Relaxed structures: CsCOF3

One point defect at a time was put into CsCOF3: F vacancy (2-fold site); F vacancy (4-fold site). The perfect cell has 24 atoms. Its lattice was held, and the atoms relaxed.

CsCOF3 (P21/c), relaxed in AM05 (SIESTA):
{"group": "P2_1/c", "cell": {"a": 5.875, "b": 7.829, "c": 9.571, "beta": 90.91}, "sites": [["C", "4e", 0.2406, 0.711, 0.0711], ["Cs", "4e", 0.2263, 0.1587, 0.1773], ["F", "4e", 0.2676, 0.6301, 0.9397], ["F", "4e", 0.2785, 0.5731, 0.1681], ["F", "4e", 0.4546, 0.6956, 0.5856], ["O", "4e", 0.0653, 0.7027, 0.5876]]}
